WOs2Ga (P4/mmm)

WOs2Ga was modelled from WRu2Ga (P4/mmm) by replacing Ru by Os.

We optimised the atoms and lattice with plane-wave r2SCAN in VASP, keeping the symmetry. We then ran the hybrid HSE06 (VASP) and RPA@r2SCAN (VASP) on the result. For comparison we relaxed it with PBEsol (VASP).

Computing times, on virtual CPUs of a shared Intel Xeon server
Method | k-points | One run
r2SCAN (VASP) | 13×13×6 | 1.8 min on 1 CPU
PBEsol (VASP) | 13×13×6 | 40 s on 1 CPU
HSE06 (VASP) | 10×10×6 | 8.6 min on 16 CPUs
RPA@r2SCAN (VASP) | n/a | 40 min on 16 CPUs
One run is the wall time to compute the 4-atom cell from scratch, at fixed geometry with those k-points, plus any analysis of its bands, orbitals and charges, which differs between methods. HSE06 (VASP) takes its exact exchange from every second k-point along each axis. The RPA's time for a cell covers about twenty starts of its program, on the primitive cell and several k-meshes, which count as one run.

The RPA's numerical error is about 5 meV per atom in a crystal with a clear gap and 15 in one without, or at times three times that, so it doesn't resolve smaller differences. The Fermi velocity is from interpolated bands, which at times puts it 10 to 20% too low. HSE06 tends to make a metal's bands too wide and its moments too large, so a GGA is often nearer to measurement. The density of states is a broadened average over interpolated bands, and can be 20% or more from the value at the Fermi level itself.

Property | Method and value
Formation energy (eV/atom) | r2SCAN gives −0.018, PBEsol gives 0.005, RPA@r2SCAN gives 0.020
Volume per atom (Å³) | r2SCAN gives 14.39, PBEsol gives 14.25
Bulk modulus (GPa) | r2SCAN gives 310, PBEsol gives 313
Density of states at E_F (states/eV per atom) | r2SCAN gives 0.50, HSE06 gives 0.38, PBEsol gives 0.52
Shear modulus (GPa) | r2SCAN gives 124, PBEsol gives 121
Debye temperature from elasticity (K) | r2SCAN gives 357, PBEsol gives 352
Highest phonon at Γ (cm⁻¹) | PBEsol gives 235
Mean Fermi velocity (10⁵ m/s) | r2SCAN gives 6.0, HSE06 gives 7.6, PBEsol gives 5.9

It has no band gap in r2SCAN, and the states at the Fermi level are mainly Os d and W d. It has none in HSE06 either.

At 0 K, PBEsol finds no imaginary vibration at the zone centre.

The crystal is tetragonal (P4/mmm). Its primitive cell in POSCAR format:
WOs2Ga
1.0
3.0107 0 0
0 3.0107 0
0 0 6.3517
Ga Os W
1 2 1
Direct
0.5 0.5 0.5
0 0 0.2604
0 0 0.7396
0.5 0.5 0